Relaxed structures: Cs2PtC2

In Cs2PtC2, every C atom was replaced by Si or Ge. Each began in the structure of Cs2PtC2, and the atoms and the lattice relaxed within its symmetry.

Cs2PtSi2 (P-3m1), unstable to distortion according to a learned potential, relaxed in PBEsol (VASP):
{"group": "P-3m1", "cell": {"a": 6.12, "c": 6.622}, "sites": [["Cs", "2d", "1/3", "2/3", 0.2925], ["Pt", "1b", 0, 0, 0.5], ["Si", "2c", 0, 0, 0.1596]]}

Cs2PtSi2 (P-3m1), unstable to distortion according to a learned potential, relaxed in MS2 (VASP):
{"group": "P-3m1", "cell": {"a": 6.223, "c": 6.617}, "sites": [["Cs", "2d", "1/3", "2/3", 0.2903], ["Pt", "1b", 0, 0, 0.5], ["Si", "2c", 0, 0, 0.1584]]}

Cs2PtGe2 (P-3m1), unstable to distortion according to a learned potential, relaxed in PBE (ABINIT):
{"group": "P-3m1", "cell": {"a": 6.327, "c": 6.897}, "sites": [["Cs", "2d", "1/3", "2/3", 0.2898], ["Ge", "2c", 0, 0, 0.1607], ["Pt", "1b", 0, 0, 0.5]]}

Cs2PtGe2 (P-3m1), unstable to distortion according to a learned potential, relaxed in MS2 (VASP):
{"group": "P-3m1", "cell": {"a": 6.202, "c": 6.761}, "sites": [["Cs", "2d", "1/3", "2/3", 0.2978], ["Ge", "2c", 0, 0, 0.1601], ["Pt", "1b", 0, 0, 0.5]]}
